Sr3Ni3Ga4 (R3m)

The starting structure is a calculated one from the Open Quantum Materials Database.

Our DFT code relaxed the cell in r2SCAN, with our DFT code's soft PAW datasets, plane waves to 500 eV, Gaussian smearing of 0.1 eV. That geometry also served for the hybrid HSE06 (our DFT code). A copy was also relaxed with PBEsol (our DFT code) and the machine-learned potential PET-OMat-S.

Computing times, on virtual CPUs of a shared AMD EPYC server
Method | k-points | One run
r2SCAN (our DFT code) | 6×6×6 | 1.7 min on 1 CPU
r2SCAN (VASP) | 6×6×6 | not given
PBEsol (our DFT code) | 6×6×6 | 74 s on 1 CPU
r2SCAN+rVV10 (our DFT code) | 6×6×6 | 77 s on 1 CPU
HSE06 (our DFT code) | 6×6×6 | 2.7 min on 8 CPUs
PET-OMat-S | n/a | under 1 s on 1 CPU
One run is the wall time to compute the 10-atom cell from scratch, at fixed geometry with those k-points, plus any analysis of its bands, orbitals and charges, which differs between methods.

The properties listed below are for a state with no moment on Ni. HSE06 tends to make a metal's bands too wide and its moments too large, so a GGA is often nearer to measurement. The density of states is a broadened average over interpolated bands, and can be 20% or more from the value at the Fermi level itself.

The crystal is trigonal (R3m). Its primitive cell in POSCAR format:
Sr3Ni3Ga4
1.0
5.1551 2.9763 2.3136
-5.1551 2.9763 2.3136
0 -5.9526 2.3136
Ni Ga Sr
3 4 3
Direct
0.4291 0.4291 0.1773
0.4291 0.1773 0.4291
0.1773 0.4291 0.4291
0.6512 0.6512 0.6512
0.3651 0.3651 0.7765
0.3651 0.7765 0.3651
0.7765 0.3651 0.3651
0.8682 0.8682 0.2644
0.8682 0.2644 0.8682
0.2644 0.8682 0.8682

Formation energy (eV/atom): r2SCAN gives −0.468, PBEsol gives −0.445, PET-OMat-S gives −0.418
Volume per atom (Å³): r2SCAN gives 21.30, PBEsol gives 20.83, PET-OMat-S gives 21.87
Bulk modulus (GPa): PBEsol gives 66, PET-OMat-S gives 56
Density of states at E_F (states/eV per atom): r2SCAN gives 0.32, HSE06 gives 0.19, PBEsol gives 0.39
Shear modulus (GPa): PBEsol gives 31, PET-OMat-S gives 24
Debye temperature from elasticity (K): PBEsol gives 281, PET-OMat-S gives 252
Highest phonon at Γ (cm⁻¹): PBEsol gives 289, PET-OMat-S gives 269

It has no band gap in r2SCAN. It has none in HSE06 either.

At 0 K, PBEsol finds no imaginary vibration at the zone centre.